Relaxed structures: SbNbS4

The amount of W in SbNbS4 was varied, by putting it in place of one Nb atom in cells of 72, 42 and 24 atoms. In each cell the atoms and the lattice relaxed.

SbNbS4 (P-6m2), relaxed in PBE+D3(BJ):
{"group": "P-6m2", "cell": {"a": 3.42, "c": 11.981}, "sites": [["Nb", "1f", "2/3", "1/3", 0.5], ["S", "2h", "1/3", "2/3", 0.3727], ["S", "2i", "2/3", "1/3", 0.1448], ["Sb", "1c", "1/3", "2/3", 0]]}

W substituting for Nb in SbNbS4 (P-6m2), 8.33% W, relaxed in PBE+D3(BJ):
{"group": "P-62m", "cell": {"a": 11.815, "c": 12.038}, "sites": [["Nb", "2d", "1/3", "2/3", 0.5], ["Nb", "3g", 0, 0.5005, 0.5], ["Nb", "6k", 0.1616, 0.3281, 0.5], ["S", "2e", 0, 0, 0.1437], ["S", "4h", "1/3", "2/3", 0.1445], ["S", "6i", 0, 0.3348, 0.3721], ["S", "6i", 0, 0.4996, 0.1442], ["S", "6i", 0, 0.8384, 0.3734], ["S", "12l", 0.1662, 0.8329, 0.1442], ["S", "12l", 0.1666, 0.6689, 0.3738], ["Sb", "3f", 0, 0.3331, 0], ["Sb", "3f", 0, 0.8331, 0], ["Sb", "6j", 0.1667, 0.6664, 0], ["W", "1b", 0, 0, 0.5]]}

W substituting for Nb in SbNbS4 (P-6m2), 14.3% W, relaxed in PBE+D3(BJ):
{"group": "P-6", "cell": {"a": 9.012, "c": 12.051}, "sites": [["Nb", "3k", 0.1437, 0.4227, 0.5], ["Nb", "3k", 0.423, 0.2837, 0.5], ["S", "2g", 0, 0, 0.1438], ["S", "2i", "2/3", "1/3", 0.3751], ["S", "6l", 0.0949, 0.6145, 0.3735], ["S", "6l", 0.1426, 0.4285, 0.1441], ["S", "6l", 0.231, 0.0463, 0.3734], ["S", "6l", 0.4285, 0.2849, 0.1443], ["Sb", "1e", "2/3", "1/3", 0], ["Sb", "3j", 0.095, 0.6192, 0], ["Sb", "3j", 0.2382, 0.0475, 0], ["W", "1b", 0, 0, 0.5]]}

W substituting for Nb in SbNbS4 (P-6m2), 25% W, relaxed in PBE+D3(BJ):
{"group": "P-6m2", "cell": {"a": 6.794, "c": 12.078}, "sites": [["Nb", "3k", 0.006, 0.503, 0.5], ["S", "2g", 0, 0, 0.1439], ["S", "2h", "1/3", "2/3", 0.3717], ["S", "6n", 0.3269, 0.1635, 0.3752], ["S", "6n", 0.5003, 0.0006, 0.1442], ["Sb", "1c", "1/3", "2/3", 0], ["Sb", "3j", 0.3335, 0.1668, 0], ["W", "1b", 0, 0, 0.5]]}
